Relaxed structures: Pd5BiSe2

Sheets with different numbers of (001) layers were taken from layered Pd5BiSe2, stacked as in the bulk. Indices refer to the conventional cell of the ordered crystal (I4/mmm). Each sheet stands free in vacuum, and its atoms and in-plane lattice relaxed.

Pd5BiSe2 (I4/mmm), relaxed in rVV10:
{"group": "I4/mmm", "cell": {"a": 4.264, "c": 17.564}, "sites": [["Bi", "2b", 0, 0, 0.5], ["Pd", "2a", 0, 0, 0], ["Pd", "8g", 0, 0.5, 0.1151], ["Se", "4e", 0, 0, 0.1916]]}

A sheet of Pd5BiSe2 (I4/mmm), 1 layer, relaxed in r2SCAN+D3(BJ):
8
Lattice="4.1227 0 0 0 4.1227 0 0 0 19.731" pbc="T T F"
Se 0 0 6.496
Pd 2.061 0 7.855
Pd 0 2.061 7.855
Pd 0 0 9.865
Bi 2.061 2.061 9.865
Pd 2.061 0 11.876
Pd 0 2.061 11.876
Se 0 0 13.235

A sheet of Pd5BiSe2 (I4/mmm), 1 layer, relaxed in rVV10:
8
Lattice="4.2193 0 0 0 4.2193 0 0 0 19.731" pbc="T T F"
Se 0 0 6.436
Pd 2.11 0 7.803
Pd 0 2.11 7.803
Pd 0 0 9.865
Bi 2.11 2.11 9.865
Pd 2.11 0 11.928
Pd 0 2.11 11.928
Se 0 0 13.295

A sheet of Pd5BiSe2 (I4/mmm), 2 layers, relaxed in r2SCAN+D3(BJ):
16
Lattice="4.1387 0 0 0 4.1387 0 0 0 28.5151" pbc="T T F"
Se 0 0 6.568
Pd 2.069 0 7.916
Pd 0 2.069 7.916
Pd 0 0 9.912
Bi 2.069 2.069 9.92
Pd 2.069 0 11.905
Pd 0 2.069 11.905
Se 0 0 13.253
Se 2.069 2.069 15.263
Pd 2.069 0 16.61
Pd 0 2.069 16.61
Bi 0 0 18.595
Pd 2.069 2.069 18.603
Pd 2.069 0 20.599
Pd 0 2.069 20.599
Se 2.069 2.069 21.947

A sheet of Pd5BiSe2 (I4/mmm), 2 layers, relaxed in rVV10:
16
Lattice="4.2302 0 0 0 4.2302 0 0 0 28.5151" pbc="T T F"
Se 0 0 6.404
Pd 2.115 0 7.763
Pd 0 2.115 7.763
Pd 0 0 9.816
Bi 2.115 2.115 9.826
Pd 2.115 0 11.871
Pd 0 2.115 11.871
Se 0 0 13.242
Se 2.115 2.115 15.273
Pd 2.115 0 16.645
Pd 0 2.115 16.645
Bi 0 0 18.689
Pd 2.115 2.115 18.699
Pd 2.115 0 20.752
Pd 0 2.115 20.752
Se 2.115 2.115 22.111

A sheet of Pd5BiSe2 (I4/mmm), 3 layers, relaxed in r2SCAN+D3(BJ):
24
Lattice="4.1392 0 0 0 4.1392 0 0 0 37.2993" pbc="T T F"
Se 0 0 6.609
Pd 2.07 0 7.957
Pd 0 2.07 7.957
Pd 0 0 9.954
Bi 2.07 2.07 9.961
Pd 2.07 0 11.948
Pd 0 2.07 11.948
Se 0 0 13.295
Se 2.07 2.07 15.312
Pd 2.07 0 16.659
Pd 0 2.07 16.659
Bi 0 0 18.65
Pd 2.07 2.07 18.65
Pd 2.07 0 20.64
Pd 0 2.07 20.64
Se 2.07 2.07 21.987
Se 0 0 24.004
Pd 2.07 0 25.351
Pd 0 2.07 25.351
Pd 0 0 27.346
Bi 2.07 2.07 27.338
Pd 2.07 0 29.342
Pd 0 2.07 29.342
Se 0 0 30.69

A sheet of Pd5BiSe2 (I4/mmm), 3 layers, relaxed in rVV10:
24
Lattice="4.2262 0 0 0 4.2262 0 0 0 37.2993" pbc="T T F"
Se 0 0 6.307
Pd 2.113 0 7.669
Pd 0 2.113 7.669
Pd 0 0 9.726
Bi 2.113 2.113 9.736
Pd 2.113 0 11.787
Pd 0 2.113 11.787
Se 0 0 13.161
Se 2.113 2.113 15.219
Pd 2.113 0 16.593
Pd 0 2.113 16.593
Bi 0 0 18.65
Pd 2.113 2.113 18.65
Pd 2.113 0 20.707
Pd 0 2.113 20.707
Se 2.113 2.113 22.08
Se 0 0 24.138
Pd 2.113 0 25.513
Pd 0 2.113 25.513
Pd 0 0 27.573
Bi 2.113 2.113 27.563
Pd 2.113 0 29.63
Pd 0 2.113 29.63
Se 0 0 30.992
